Relaxed structures: Ni2MnSn

In Ni2MnSn, every Sn atom was replaced by In or Sb. Each began in the structure of Ni2MnSn, and the atoms and the lattice relaxed within its symmetry.

Ni2MnSn (Fm-3m), spin-polarized, relaxed in PBEsol (VASP):
{"group": "Fm-3m", "cell": {"a": 5.962}, "sites": [["Mn", "4a", 0, 0, 0], ["Ni", "8c", 0.25, 0.25, 0.25], ["Sn", "4b", 0, 0, 0.5]]}

Ni2MnSn (Fm-3m), spin-polarized, relaxed in WC (GPAW):
{"group": "Fm-3m", "cell": {"a": 5.969}, "sites": [["Mn", "4a", 0, 0, 0], ["Ni", "8c", 0.25, 0.25, 0.25], ["Sn", "4b", 0, 0, 0.5]]}

Ni2MnIn (Fm-3m), spin-polarized, relaxed in PBEsol (VASP):
{"group": "Fm-3m", "cell": {"a": 5.96}, "sites": [["In", "4b", 0, 0, 0.5], ["Mn", "4a", 0, 0, 0], ["Ni", "8c", 0.25, 0.25, 0.25]]}

Ni2MnIn (Fm-3m), spin-polarized, relaxed in WC (GPAW):
{"group": "Fm-3m", "cell": {"a": 5.966}, "sites": [["In", "4b", 0, 0, 0.5], ["Mn", "4a", 0, 0, 0], ["Ni", "8c", 0.25, 0.25, 0.25]]}

Ni2MnSb (Fm-3m), spin-polarized, relaxed in PBEsol (VASP):
{"group": "Fm-3m", "cell": {"a": 5.969}, "sites": [["Mn", "4a", 0, 0, 0], ["Ni", "8c", 0.25, 0.25, 0.25], ["Sb", "4b", 0, 0, 0.5]]}

Ni2MnSb (Fm-3m), spin-polarized, relaxed in WC (GPAW):
{"group": "Fm-3m", "cell": {"a": 5.976}, "sites": [["Mn", "4a", 0, 0, 0], ["Ni", "8c", 0.25, 0.25, 0.25], ["Sb", "4b", 0, 0, 0.5]]}
